Relaxed structures: RuCoCuAl

Films of RuCoCuAl with (110) faces were cut to different thicknesses. Each has the bulk's composition, and bare surfaces. The in-plane lattice was held at the bulk's, and all atoms relaxed.

The (110) surface of RuCoCuAl (F-43m), 4.1 Å film, spin-polarized, relaxed in PBEsol:
8
Lattice="5.7851 0 0 0 4.0907 0 0 0 15.0451" pbc="T T F"
Cu 1.444 0 6.218
Al 4.347 0 6.208
Co 2.904 2.045 6.8
Ru 5.767 2.045 6.792
Co 0.012 0 8.245
Ru 2.875 0 8.253
Al 1.455 2.045 8.837
Cu 4.337 2.045 8.827

The (110) surface of RuCoCuAl (F-43m), 6.1 Å film, spin-polarized, relaxed in PBEsol (doubtful: the cell's symmetry or starting geometry may have kept it from a lower structure):
12
Lattice="5.7851 0 0 0 4.0907 0 0 0 17.0901" pbc="T T F"
Cu 1.475 0 6.447
Al 4.346 0 6.447
Ru 0.025 2.045 6.506
Co 2.878 2.045 6.683
Ru 2.87 0 8.545
Co 5.763 0 8.545
Al 1.342 2.045 8.545
Cu 4.396 2.045 8.545
Co 2.878 2.045 10.407
Cu 1.475 0 10.643
Al 4.346 0 10.643
Ru 0.025 2.045 10.584

The (110) surface of RuCoCuAl (F-43m), 8.2 Å film, spin-polarized, relaxed in PBEsol:
16
Lattice="5.7851 0 0 0 4.0907 0 0 0 19.1352" pbc="T T F"
Cu 1.432 0 6.158
Al 4.402 0 6.241
Ru 0.077 2.045 6.694
Co 2.834 2.045 6.764
Ru 2.828 0 8.21
Co 0.031 0 8.3
Cu 4.353 2.045 8.712
Al 1.397 2.045 8.848
Al 4.29 0 10.287
Cu 1.461 0 10.423
Co 2.924 2.045 10.835
Ru 5.721 2.045 10.925
Ru 2.97 0 12.442
Co 5.726 0 12.371
Al 1.509 2.045 12.894
Cu 4.324 2.045 12.978
